Relaxed structures: Ta

The amount of Hf in Ta was varied, by putting it in place of one Ta atom in cells of 54, 32 and 16 atoms. In each cell the atoms and the lattice relaxed.

Ta (Im-3m), relaxed in optB88-vdW (Quantum ESPRESSO):
{"group": "Im-3m", "cell": {"a": 3.303}, "sites": [["Ta", "2a", 0, 0, 0]]}

Hf substituting for Ta in Ta (Im-3m), 1.85% Hf, relaxed in r2SCAN (VASP):
{"group": "Pm-3m", "cell": {"a": 9.936}, "sites": [["Hf", "1a", 0, 0, 0], ["Ta", "1b", 0.5, 0.5, 0.5], ["Ta", "6e", 0, 0, 0.3317], ["Ta", "6f", 0.1656, 0.5, 0.5], ["Ta", "8g", 0.1705, 0.1705, 0.1705], ["Ta", "8g", 0.3337, 0.3337, 0.3337], ["Ta", "12i", 0, 0.3339, 0.3339], ["Ta", "12j", 0.1662, 0.1662, 0.5]]}

Hf substituting for Ta in Ta (Im-3m), 1.85% Hf, relaxed in PBE (VASP):
{"group": "Pm-3m", "cell": {"a": 9.964}, "sites": [["Hf", "1a", 0, 0, 0], ["Ta", "1b", 0.5, 0.5, 0.5], ["Ta", "6e", 0, 0, 0.3323], ["Ta", "6f", 0.1658, 0.5, 0.5], ["Ta", "8g", 0.1701, 0.1701, 0.1701], ["Ta", "8g", 0.3336, 0.3336, 0.3336], ["Ta", "12i", 0, 0.3337, 0.3337], ["Ta", "12j", 0.1664, 0.1664, 0.5]]}

Hf substituting for Ta in Ta (Im-3m), 3.12% Hf, relaxed in r2SCAN (VASP):
{"group": "Fm-3m", "cell": {"a": 13.26}, "sites": [["Hf", "4a", 0, 0, 0], ["Ta", "4b", 0, 0, 0.5], ["Ta", "8c", 0.25, 0.25, 0.25], ["Ta", "24d", 0, 0.25, 0.25], ["Ta", "24e", 0, 0, 0.2493], ["Ta", "32f", 0.1248, 0.1248, 0.3752], ["Ta", "32f", 0.127, 0.127, 0.127]]}

Hf substituting for Ta in Ta (Im-3m), 3.12% Hf, relaxed in PBE (VASP):
{"group": "Fm-3m", "cell": {"a": 13.303}, "sites": [["Hf", "4a", 0, 0, 0], ["Ta", "4b", 0, 0, 0.5], ["Ta", "8c", 0.25, 0.25, 0.25], ["Ta", "24d", 0, 0.25, 0.25], ["Ta", "24e", 0, 0, 0.2495], ["Ta", "32f", 0.1248, 0.1248, 0.3752], ["Ta", "32f", 0.127, 0.127, 0.127]]}

Hf substituting for Ta in Ta (Im-3m), 6.25% Hf, relaxed in r2SCAN (VASP):
{"group": "Pm-3m", "cell": {"a": 6.643}, "sites": [["Hf", "1a", 0, 0, 0], ["Ta", "1b", 0.5, 0.5, 0.5], ["Ta", "3c", 0, 0.5, 0.5], ["Ta", "3d", 0, 0, 0.5], ["Ta", "8g", 0.2536, 0.2536, 0.2536]]}

Hf substituting for Ta in Ta (Im-3m), 6.25% Hf, relaxed in PBE (VASP):
{"group": "Pm-3m", "cell": {"a": 6.666}, "sites": [["Hf", "1a", 0, 0, 0], ["Ta", "1b", 0.5, 0.5, 0.5], ["Ta", "3c", 0, 0.5, 0.5], ["Ta", "3d", 0, 0, 0.5], ["Ta", "8g", 0.2535, 0.2535, 0.2535]]}

Hf substituting for Ta in Ta (Im-3m), 6.25% Hf, relaxed in optB88-vdW (Quantum ESPRESSO):
{"group": "Pm-3m", "cell": {"a": 6.636}, "sites": [["Hf", "1a", 0, 0, 0], ["Ta", "1b", 0.5, 0.5, 0.5], ["Ta", "3c", 0, 0.5, 0.5], ["Ta", "3d", 0, 0, 0.5], ["Ta", "8g", 0.2534, 0.2534, 0.2534]]}

Hf substituting for Ta in Ta (Im-3m), 6.25% Hf, relaxed in rSCAN (GPAW):
{"group": "Pm-3m", "cell": {"a": 6.636}, "sites": [["Hf", "1a", 0, 0, 0], ["Ta", "1b", 0.5, 0.5, 0.5], ["Ta", "3c", 0, 0.5, 0.5], ["Ta", "3d", 0, 0, 0.5], ["Ta", "8g", 0.2538, 0.2538, 0.2538]]}

Hf substituting for Ta in Ta (Im-3m), 6.25% Hf, relaxed in WC (SIESTA):
{"group": "Pm-3m", "cell": {"a": 6.599}, "sites": [["Hf", "1a", 0, 0, 0], ["Ta", "1b", 0.5, 0.5, 0.5], ["Ta", "3c", 0, 0.5, 0.5], ["Ta", "3d", 0, 0, 0.5], ["Ta", "8g", 0.2533, 0.2533, 0.2533]]}
